TlInTeS4 (I-4)

TlInTeS4 was derived from In2TeS4 (I4/m) by replacing 50% of the In by Tl in an ordered pattern.

Method
Structure relaxed by r2SCAN in our DFT code. Also run on that structure: the hybrid HSE06 (VASP). Relaxed separately: PBEsol (our DFT code).

Computing times, on virtual CPUs of a shared AMD EPYC server
Method | k-points | One run
r2SCAN (our DFT code) | 5×5×5 | 44 s on 1 CPU
PBEsol (our DFT code) | 5×5×5 | 23 s on 1 CPU
mBJ (VASP) | 5×5×5 | not given
HSE06 (VASP) | 3×3×3 | not given
revM11 (VASP) | 3×3×3 | not given
One run is the wall time to compute the 7-atom cell from scratch, at fixed geometry with those k-points, plus any analysis of its bands, orbitals and charges, which differs between methods.

Spin-orbit coupling is left out of the properties listed below, though the crystal holds Te and Tl. The formation energy's elemental references include the S8 molecule.

Structure
data_TlInTeS4
_symmetry_space_group_name_H-M 'I-4'
_symmetry_Int_Tables_number 82
_cell_length_a 7.441
_cell_length_b 7.441
_cell_length_c 6.917
_cell_angle_alpha 90
_cell_angle_beta 90
_cell_angle_gamma 90
loop_
_atom_site_label
_atom_site_fract_x
_atom_site_fract_y
_atom_site_fract_z
S1 0.6808 0.1726 0.0083
Tl1 0 0.5 0.25
In1 0.5 0 0.25
Te1 0 0 0

Properties
Property | Method and value
Band gap (eV) | r2SCAN gives 1.33, HSE06 gives 1.91, PBEsol gives 0.98
Formation energy (eV/atom) | r2SCAN gives −0.325, PBEsol gives −0.231
Volume per atom (Å³) | r2SCAN gives 27.35, PBEsol gives 25.99
Mean static permittivity | r2SCAN gives 22.7
Bulk modulus (GPa) | PBEsol gives 18
Harmonic-mean electron mass (m_e) | r2SCAN gives 0.435, PBEsol gives 0.351

In r2SCAN the gap is indirect; the valence edge is mainly Te p; the conduction edge is mainly S p and Tl s. revM11 typically makes a semiconductor's gap 4.3 eV too wide. The hybrid revM11 in the program VASP disagrees on the band gap, giving 6.65 eV. mBJ in the program VASP disagrees on the harmonic-mean electron mass, giving 0.623 m_e. The cohesive energies that follow leave out zero-point motion and spin-orbit coupling. Auxiliary-field quantum Monte Carlo (AFQMC, in our DFT code with VASP) gives a cohesive energy of 3.03 ± 0.10 eV/atom at the r2SCAN geometry, while PBEsol gives 3.28, r2SCAN gives 2.95, Hartree-Fock gives 1.27 and the RPA on Hartree-Fock's orbitals gives 2.56.

Stability
At 0 K, r2SCAN finds no imaginary vibration at the zone centre.